Relaxed structures: Cd2Zn3S5

Biaxial strain was applied to Cd2Zn3S5 in the (0001) plane. Positive strain is tensile. Indices refer to the conventional cell of the ordered crystal (R3m). The atoms and the rest of the lattice relaxed, so that the only stress is the imposed one.

Cd2Zn3S5 (R3m), +1.2% biaxial strain in the (0001) plane, relaxed in PBEsol (VASP):
{"group": "R3m", "cell": {"a": 3.953, "c": 48.084}, "sites": [["Cd", "3a", 0, 0, 0.2651], ["Cd", "3a", 0, 0, 0.7337], ["S", "3a", 0, 0, 0.0875], ["S", "3a", 0, 0, 0.2128], ["S", "3a", 0, 0, 0.4831], ["S", "3a", 0, 0, 0.6813], ["S", "3a", 0, 0, 0.9523], ["Zn", "3a", 0, 0, 0.0004], ["Zn", "3a", 0, 0, 0.1356], ["Zn", "3a", 0, 0, 0.5315]]}

Cd2Zn3S5 (R3m), +2.4% biaxial strain in the (0001) plane, relaxed in PBEsol (VASP):
{"group": "R3m", "cell": {"a": 4.0, "c": 47.67}, "sites": [["Cd", "3a", 0, 0, 0.266], ["Cd", "3a", 0, 0, 0.7345], ["S", "3a", 0, 0, 0.048], ["S", "3a", 0, 0, 0.3189], ["S", "3a", 0, 0, 0.5171], ["S", "3a", 0, 0, 0.7874], ["S", "3a", 0, 0, 0.9128], ["Zn", "3a", 0, 0, 0.4683], ["Zn", "3a", 0, 0, 0.8642], ["Zn", "3a", 0, 0, 0.9994]]}

Cd2Zn3S5 (R3m), +3.6% biaxial strain in the (0001) plane, relaxed in PBEsol (VASP):
{"group": "R3m", "cell": {"a": 4.047, "c": 47.265}, "sites": [["Cd", "3a", 0, 0, 0.2657], ["Cd", "3a", 0, 0, 0.7341], ["S", "3a", 0, 0, 0.0483], ["S", "3a", 0, 0, 0.3191], ["S", "3a", 0, 0, 0.5174], ["S", "3a", 0, 0, 0.7875], ["S", "3a", 0, 0, 0.9132], ["Zn", "3a", 0, 0, 0.4681], ["Zn", "3a", 0, 0, 0.8641], ["Zn", "3a", 0, 0, 0.9993]]}

Cd2Zn3S5 (R3m), +3.6% biaxial strain in the (0001) plane, other dimensions held, relaxed in PBEsol (VASP):
{"group": "R3m", "cell": {"a": 4.047, "c": 48.509}, "sites": [["Cd", "3a", 0, 0, 0.266], ["Cd", "3a", 0, 0, 0.7344], ["S", "3a", 0, 0, 0.048], ["S", "3a", 0, 0, 0.3187], ["S", "3a", 0, 0, 0.517], ["S", "3a", 0, 0, 0.7871], ["S", "3a", 0, 0, 0.9128], ["Zn", "3a", 0, 0, 0.4684], ["Zn", "3a", 0, 0, 0.8645], ["Zn", "3a", 0, 0, 0.9997]]}
